Computed properties of Mg2SnHg3Se3Te3 (Cm)

Mg2SnHg3Se3Te3 was modelled from MgCdSeTe (R3m) by replacing 33.3% of the Mg by Zn in an ordered pattern, then replacing Cd by Hg, then replacing Zn by Sn.

How was it computed?
Structure relaxed by HSE06 in our DFT code. Also run on that structure: r2SCAN+SOC (our DFT code). Relaxed separately: r2SCAN (our DFT code).

Computing times, on virtual CPUs of a shared AMD EPYC server
Method | k-points | One run
HSE06 (our DFT code) | 2×2×2 | 2.1 min on 1 CPU
r2SCAN (our DFT code) | 4×4×4 | 3.2 min on 1 CPU
r2SCAN+SOC (our DFT code) | 4×4×4 | 3.4 min on 6 CPUs
TASK (GPAW) | 4×4×4 | not given
HISS (our DFT code) | 2×2×2 | 2.2 min on 1 CPU
One run is the wall time to compute the 12-atom cell from scratch, at fixed geometry with those k-points, plus any analysis of its bands, orbitals and charges, which differs between methods. Semilocal runs correct the energies, forces and stresses of HSE06 (our DFT code) and HISS (our DFT code) for a coarse k-mesh, and a single run's time leaves them out.

The HSE06 k-mesh is coarse, which can put its gap about 0.05 eV off.

Where are the atoms?
The crystal is monoclinic (Cm). Its primitive cell in fractional coordinates:
a, b, c = 7.539, 7.938, 7.967 Å; α, β, γ = 59.88°, 110.8°, 100.27°
Sn 0.0436 0 0.0179
Mg 0.9961 0.334 0.3309
Mg 0.9961 0.666 0.665
Se 0.0829 0.3672 0.6584
Se 0.0829 0.6328 0.0256
Se 0.0895 0 0.4047
Hg 0.464 0.3417 0.8113
Hg 0.464 0.6583 0.153
Hg 0.4683 0 0.4993
Te 0.6179 0 0.8793
Te 0.5973 0.3267 0.1973
Te 0.5973 0.6733 0.524

What does the calculation predict?
Property | HSE06 | r2SCAN | r2SCAN+SOC
Band gap (eV) | 1.28 | 0.85 | 0.65
Formation energy (eV/atom) | −0.587 | −0.564 | n/a
Volume per atom (Å³) | 32.13 | 32.03 | n/a
Harmonic-mean electron mass (m_e) | n/a | 0.106 | n/a
Harmonic-mean hole mass (m_e) | n/a | 0.51 | n/a

In HSE06 the gap is direct. In VASP, PBEsol gives a harmonic-mean hole mass of 0.91 m_e (while in our DFT code it gives 0.80 m_e). PBEsol in our DFT code disagrees on the harmonic-mean hole mass, giving 0.80 m_e.

What is known of its stability?
At 0 K, HSE06 finds no imaginary vibration at the zone centre.